Relaxed structures: WMoO6

A uniaxial stress strained WMoO6 along [100]. Positive strain is tensile. Indices refer to the conventional cell of the ordered crystal (Cmm2). On the tetragonal axes of the simpler crystal in which Mo and W aren't told apart, [100] is of the type <110>. The atoms and the rest of the lattice relaxed, so that the only stress is the imposed one.

WMoO6 (Cmm2), -1% uniaxial strain along [100], relaxed in PBE (VASP):
{"group": "Cmm2", "cell": {"a": 10.696, "b": 10.843, "c": 3.968}, "sites": [["Mo", "4d", 0.2281, 0.5, 0.0688], ["O", "4d", 0.2421, 0.5, 0.5036], ["O", "4e", 0, 0.2434, 0.4907], ["O", "8f", 0.1214, 0.3737, 0.0055], ["O", "8f", 0.1284, 0.1218, 0.9933], ["W", "4e", 0, 0.2294, 0.9393]]}

WMoO6 (Cmm2), +1% uniaxial strain along [100], relaxed in PBE (VASP):
{"group": "Cmm2", "cell": {"a": 10.823, "b": 10.912, "c": 3.917}, "sites": [["Mo", "4e", 0, 0.2727, 0.939], ["O", "4d", 0.2459, 0, 0.509], ["O", "4e", 0, 0.2555, 0.497], ["O", "8f", 0.1221, 0.127, 0.0067], ["O", "8f", 0.1257, 0.3775, 0.9952], ["W", "4d", 0.2279, 0, 0.0513]]}

WMoO6 (Cmm2), +2% uniaxial strain along [100], relaxed in PBE (VASP):
{"group": "Cmm2", "cell": {"a": 10.832, "b": 11.02, "c": 3.887}, "sites": [["Mo", "4e", 0, 0.2731, 0.9441], ["O", "4d", 0.248, 0, 0.5087], ["O", "4e", 0, 0.2536, 0.4974], ["O", "8f", 0.1223, 0.126, 0.0068], ["O", "8f", 0.1253, 0.3767, 0.9957], ["W", "4d", 0.2273, 0, 0.0448]]}

WMoO6 (Cmm2), +2% uniaxial strain along [100], other dimensions held, relaxed in PBE (VASP):
{"group": "Cmm2", "cell": {"a": 10.826, "b": 11.02, "c": 3.945}, "sites": [["Mo", "4e", 0, 0.2727, 0.939], ["O", "4d", 0.2461, 0, 0.506], ["O", "4e", 0, 0.2554, 0.5001], ["O", "8f", 0.1224, 0.1262, 0.0067], ["O", "8f", 0.1255, 0.3768, 0.9948], ["W", "4d", 0.2277, 0, 0.052]]}
